Relaxed structures: PtFeO2

Films of PtFeO2 with (11-20) faces were cut to different thicknesses. Each has the bulk's composition, and bare surfaces. Indices refer to the conventional cell of the ordered crystal (R-3m). The in-plane lattice was held at the bulk's, and all atoms relaxed.

PtFeO2 (R-3m), spin-polarized, relaxed in r2SCAN:
{"group": "R-3m", "cell": {"a": 2.926, "c": 18.534}, "sites": [["Fe", "3a", 0, 0, 0], ["O", "6c", 0, 0, 0.392], ["Pt", "3b", 0, 0, 0.5]]}

PtFeO2 (R-3m), spin-polarized, relaxed in PBEsol (doubtful):
{"group": "R-3m", "cell": {"a": 2.774, "c": 18.167}, "sites": [["Fe", "3a", 0, 0, 0], ["O", "6c", 0, 0, 0.3898], ["Pt", "3b", 0, 0, 0.5]]}

The (11-20) surface of PtFeO2 (R-3m), 4.2 Å film, spin-polarized, relaxed in r2SCAN:
12
Lattice="6.4047 -0.05 0 -1.2984 4.8986 0 0 0 15.7762" pbc="T T F"
O 5.086 0.643 6.454
O 0.02 4.205 6.454
Pt 3.202 -0.025 6.615
Fe -0.649 2.449 6.562
Fe 0 0 7.888
O 0.686 1.832 7.888
Pt 2.553 2.424 7.888
O 4.421 3.016 7.888
Pt 3.202 -0.025 9.161
Fe -0.649 2.449 9.215
O 5.086 0.643 9.323
O 0.02 4.205 9.323

The (11-20) surface of PtFeO2 (R-3m), 4.2 Å film, spin-polarized, relaxed in PBEsol (doubtful):
12
Lattice="6.2637 0.0033 0 -1.231 4.6444 0 0 0 15.7762" pbc="T T F"
O 5.019 0.58 6.489
O 0.013 4.068 6.489
Pt 3.132 0.002 6.587
Fe -0.616 2.322 6.606
Fe 0 0 7.888
O 0.699 1.735 7.888
Pt 2.516 2.324 7.888
O 4.334 2.913 7.888
Pt 3.132 0.002 9.189
Fe -0.616 2.322 9.17
O 5.019 0.58 9.287
O 0.013 4.068 9.287

The (11-20) surface of PtFeO2 (R-3m), 5.6 Å film, spin-polarized, relaxed in r2SCAN:
16
Lattice="6.4047 -0.05 0 -1.2984 4.8986 0 0 0 17.1643" pbc="T T F"
O 5.082 0.652 6.357
O 0.024 4.196 6.357
Pt 3.202 -0.025 6.537
Fe -0.649 2.449 6.516
Fe 0 0 7.641
Pt 2.553 2.424 7.849
O 0.628 1.876 7.859
O 4.478 2.972 7.859
Pt 3.202 -0.025 9.315
O 5.127 0.523 9.305
O -0.021 4.326 9.305
Fe -0.649 2.449 9.523
Fe 0 0 10.649
Pt 2.553 2.424 10.628
O 0.674 1.747 10.807
O 4.433 3.102 10.807

The (11-20) surface of PtFeO2 (R-3m), 5.6 Å film, spin-polarized, relaxed in PBEsol (doubtful):
16
Lattice="6.2637 0.0033 0 -1.231 4.6444 0 0 0 17.1643" pbc="T T F"
O 5.016 0.572 6.429
O 0.017 4.076 6.429
Pt 3.132 0.002 6.543
Fe -0.616 2.322 6.643
Fe 0 0 7.777
Pt 2.516 2.324 7.91
O 0.634 1.767 7.964
O 4.398 2.881 7.964
O 5.014 0.559 9.201
O 0.019 4.089 9.201
Pt 3.132 0.002 9.254
Fe -0.616 2.322 9.388
Fe 0 0 10.522
Pt 2.516 2.324 10.622
O 0.632 1.753 10.735
O 4.4 2.894 10.735

The (11-20) surface of PtFeO2 (R-3m), 6.9 Å film, spin-polarized, relaxed in r2SCAN:
20
Lattice="6.4047 -0.05 0 -1.2984 4.8986 0 0 0 18.5524" pbc="T T F"
O 5.076 0.64 6.388
O 0.03 4.208 6.388
Fe -0.649 2.449 6.463
Pt 3.202 -0.025 6.638
Fe 0 0 7.697
O 0.651 1.867 7.807
Pt 2.553 2.424 7.823
O 4.456 2.982 7.807
Pt 3.202 -0.025 9.276
O 5.159 0.483 9.276
Fe -0.649 2.449 9.276
O -0.052 4.366 9.276
O 0.651 1.867 10.746
Pt 2.553 2.424 10.73
O 4.456 2.982 10.746
Fe 0 0 10.855
Pt 3.202 -0.025 11.914
Fe -0.649 2.449 12.09
O 5.076 0.64 12.164
O 0.03 4.208 12.164

The (11-20) surface of PtFeO2 (R-3m), 6.9 Å film, spin-polarized, relaxed in PBEsol (doubtful):
20
Lattice="6.2637 0.0033 0 -1.231 4.6444 0 0 0 18.5524" pbc="T T F"
O 5.01 0.566 6.473
O 0.023 4.081 6.473
Pt 3.132 0.002 6.627
Fe -0.616 2.322 6.606
Fe 0 0 7.78
O 0.644 1.771 7.925
Pt 2.516 2.324 7.899
O 4.389 2.876 7.925
Pt 3.132 0.002 9.276
O 5.099 0.515 9.276
Fe -0.616 2.322 9.276
O -0.067 4.132 9.276
O 0.644 1.771 10.627
O 4.389 2.876 10.627
Pt 2.516 2.324 10.654
Fe 0 0 10.772
Pt 3.132 0.002 11.925
Fe -0.616 2.322 11.946
O 5.01 0.566 12.079
O 0.023 4.081 12.079

The (11-20) surface of PtFeO2 (R-3m), 8.3 Å film, spin-polarized, relaxed in r2SCAN:
24
Lattice="6.4047 -0.05 0 -1.2984 4.8986 0 0 0 19.9405" pbc="T T F"
O 5.079 0.653 6.299
O 0.027 4.196 6.299
Fe -0.649 2.449 6.409
Pt 3.202 -0.025 6.567
Fe 0 0 7.599
O 0.632 1.882 7.778
Pt 2.553 2.424 7.843
O 4.475 2.966 7.778
O 5.146 0.49 9.219
O -0.04 4.359 9.219
Pt 3.202 -0.025 9.265
Fe -0.649 2.449 9.292
Fe 0 0 10.649
O 0.609 1.909 10.722
Pt 2.553 2.424 10.676
O 4.497 2.939 10.722
Pt 3.202 -0.025 12.097
O 5.124 0.517 12.162
O -0.017 4.332 12.162
Fe -0.649 2.449 12.342
Pt 2.553 2.424 13.374
Fe 0 0 13.531
O 0.676 1.746 13.642
O 4.43 3.102 13.642

The (11-20) surface of PtFeO2 (R-3m), 8.3 Å film, spin-polarized, relaxed in PBEsol (doubtful):
24
Lattice="6.2637 0.0033 0 -1.231 4.6444 0 0 0 19.9405" pbc="T T F"
O 5.008 0.573 6.455
O 0.024 4.075 6.455
Pt 3.132 0.002 6.599
Fe -0.616 2.322 6.641
Fe 0 0 7.742
O 0.65 1.766 7.942
Pt 2.516 2.324 7.929
O 4.383 2.881 7.942
O 5.09 0.509 9.238
O -0.057 4.139 9.238
Pt 3.132 0.002 9.277
Fe -0.616 2.322 9.282
Fe 0 0 10.659
O 0.558 1.816 10.703
Pt 2.516 2.324 10.664
O 4.475 2.831 10.703
Pt 3.132 0.002 12.012
O 4.999 0.559 11.999
O 0.034 4.089 11.999
Fe -0.616 2.322 12.199
Fe 0 0 13.299
Pt 2.516 2.324 13.342
O 0.64 1.753 13.485
O 4.393 2.895 13.485
